Relaxed structures: Mn3Se2Te

In Mn3Se2Te, one Te atom in 6 was replaced by Cl or Bi. All runs used one cell of 36 atoms, in which the atoms and the lattice relaxed.

Mn3Se2Te (P-3m1), spin-polarized, relaxed in PBEsol (GPAW):
{"group": "P-3m1", "cell": {"a": 3.826, "c": 9.371}, "sites": [["Mn", "1a", 0, 0, 0], ["Mn", "2d", "1/3", "2/3", 0.3123], ["Se", "2d", "1/3", "2/3", 0.8403], ["Te", "1b", 0, 0, 0.5]]}

Cl substituting for Te in Mn3Se2Te (P-3m1), 1 in 6, spin-polarized, relaxed in PBEsol (GPAW):
{"group": "P31m", "cell": {"a": 6.573, "c": 18.641}, "sites": [["Cl", "1a", 0, 0, 0.2318], ["Mn", "1a", 0, 0, 0.0157], ["Mn", "1a", 0, 0, 0.5331], ["Mn", "2b", "1/3", "2/3", 0.4774], ["Mn", "2b", "1/3", "2/3", 0.9921], ["Mn", "3c", 0, 0.3165, 0.652], ["Mn", "3c", 0, 0.3235, 0.1588], ["Mn", "3c", 0, 0.6145, 0.3557], ["Mn", "3c", 0, 0.6532, 0.8431], ["Se", "3c", 0, 0.2892, 0.4217], ["Se", "3c", 0, 0.3202, 0.9202], ["Se", "3c", 0, 0.6444, 0.5763], ["Se", "3c", 0, 0.6541, 0.0812], ["Te", "1a", 0, 0, 0.7503], ["Te", "2b", "1/3", "2/3", 0.2542], ["Te", "2b", "1/3", "2/3", 0.7474]]}

Bi substituting for Te in Mn3Se2Te (P-3m1), 1 in 6, spin-polarized, relaxed in PBEsol (GPAW):
{"group": "P31m", "cell": {"a": 6.587, "c": 18.925}, "sites": [["Bi", "1a", 0, 0, 0.2498], ["Mn", "1a", 0, 0, 0.5015], ["Mn", "1a", 0, 0, 0.9986], ["Mn", "2b", "1/3", "2/3", 0.0009], ["Mn", "2b", "1/3", "2/3", 0.4992], ["Mn", "3c", 0, 0.3328, 0.6559], ["Mn", "3c", 0, 0.3359, 0.1538], ["Mn", "3c", 0, 0.664, 0.3463], ["Mn", "3c", 0, 0.6672, 0.8442], ["Se", "3c", 0, 0.3325, 0.4215], ["Se", "3c", 0, 0.334, 0.9193], ["Se", "3c", 0, 0.666, 0.5807], ["Se", "3c", 0, 0.6676, 0.0785], ["Te", "1a", 0, 0, 0.75], ["Te", "2b", "1/3", "2/3", 0.2497], ["Te", "2b", "1/3", "2/3", 0.75]]}
